Relaxed structures: Cd3S2Se

In Cd3S2Se, one Se atom in 4 was replaced by Te or Bi. All runs used one cell of 24 atoms, in which the atoms and the lattice relaxed.

Cd3S2Se (C2), relaxed in PBE (VASP):
{"group": "C2", "cell": {"a": 7.252, "b": 4.108, "c": 9.711, "beta": 90.28}, "sites": [["Cd", "2b", 0, 0.5364, 0.5], ["Cd", "4c", 0.2256, 0.2264, 0.1745], ["S", "4c", 0.2432, 0.2403, 0.6616], ["Se", "2a", 0, 0.5304, 0]]}

Te substituting for Se in Cd3S2Se (C2), 1 in 4, relaxed in PBE (VASP):
24
Lattice="0 -8.2594 0 -7.3481 -4.1297 -0.0005 -0.0041 4.1297 -9.7575" pbc="T T T"
Cd -1.849 -5.186 -8.07
Cd -5.48 -3.059 -8.072
Cd -5.591 -7.196 -7.974
Cd -1.736 -1.049 -7.974
S -5.54 -5.117 -6.434
S -1.82 -3.136 -6.434
S -5.525 -1.036 -6.435
S -1.833 1.041 -6.435
Cd -3.677 -4.139 -4.866
Cd -0.002 -2.076 -4.879
Cd -3.676 -0.009 -4.892
Cd -0.002 2.056 -4.879
S -5.532 -7.265 -3.324
S -1.827 -5.166 -3.323
S -5.519 -3.089 -3.323
S -1.812 -0.988 -3.324
Cd -5.616 -5.179 -1.784
Cd -1.761 -3.066 -1.784
Cd -5.503 -9.316 -1.688
Cd -1.872 -7.189 -1.686
Se -3.674 -8.269 0
Se 0.001 -6.204 -0.001
Te -3.674 -4.141 0
Se -0.001 -2.075 0.001

Bi substituting for Se in Cd3S2Se (C2), 1 in 4, spin-polarized, relaxed in PBE (VASP):
24
Lattice="0 -8.131 0 -7.353 -4.0655 0.0015 -0.0014 4.0655 -9.9563" pbc="T T T"
Se -0.001 -2.032 -9.948
Cd -1.85 -5.135 -8.232
Cd -5.508 -2.998 -8.232
Cd -5.609 -7.074 -8.083
Cd -1.75 -1.059 -8.085
S -5.56 -5.007 -6.542
S -1.794 -3.125 -6.543
S -5.526 -1.027 -6.538
S -1.828 1.026 -6.538
Cd -3.677 -4.064 -4.966
Cd -0.001 -2.031 -4.978
Cd -3.678 0.001 -4.989
Cd -0.001 2.033 -4.978
S -5.561 -7.19 -3.412
S -1.828 -5.093 -3.417
S -5.526 -3.039 -3.416
S -1.794 -0.941 -3.413
Cd -5.604 -5.124 -1.87
Cd -1.745 -3.008 -1.872
Cd -5.504 -9.2 -1.722
Cd -1.846 -7.064 -1.723
Se -3.676 -8.13 0.001
Bi -3.676 -4.062 0.001
Se 0 -2.032 -0.008
